Crystal record: Ti2ZrCN2 (I4mm)

The starting structure is that of TiN (Fm-3m), with 1/3 of the Ti replaced by Zr and 1/3 of the N replaced by C in one ordered arrangement.

VASP relaxed the cell in r2SCAN, with PBE PAW potentials (C, N, Ti_sv, Zr_sv), a 520 eV cutoff, Gaussian smearing of 0.1 eV. A copy was also relaxed with PBEsol (GPAW) and the machine-learned potential PET-OMat-S.

Computing times, on virtual CPUs of a shared AMD EPYC server
Method | k-points | One run
r2SCAN (VASP) | 12×12×12 | not given
r2SCAN (GPAW) | 12×12×12 | 19 min on 8 CPUs
PBEsol (GPAW) | 12×12×12 | 6 min on 8 CPUs
PET-OMat-S | n/a | under 1 s on 1 CPU
One run is the wall time to compute the 6-atom cell from scratch, at fixed geometry with those k-points, plus any analysis of its bands, orbitals and charges, which differs between methods.

The formation energy's elemental references include diamond-cubic C. The density of states is a broadened average over interpolated bands, and can be 20% or more from the value at the Fermi level itself.

The crystal is tetragonal (I4mm). Its primitive cell in POSCAR format:
Ti2ZrCN2
1.0
0 3.1092 0
-3.1092 0 0
1.5546 1.5546 6.6677
C N Ti Zr
1 2 2 1
Direct
0.1717 0.8283 0.6567
0.8302 0.1698 0.3395
0.4971 0.5029 0.0059
0.6734 0.3266 0.6531
0.3258 0.6742 0.3485
0.0019 0.9981 0.9963

At 0 K, PET-OMat-S finds no imaginary vibration in a supercell of 24 atoms.

Formation energy (eV/atom): r2SCAN gives −1.663, PBEsol gives −1.577, PET-OMat-S gives −1.482
Volume per atom (Å³): r2SCAN gives 10.74, PBEsol gives 10.47, PET-OMat-S gives 10.79
Bulk modulus (GPa): PET-OMat-S gives 245
Density of states at E_F (states/eV per atom): r2SCAN gives 0.33, PBEsol gives 0.33

It has no band gap in r2SCAN, and the states at the Fermi level are mainly Ti d.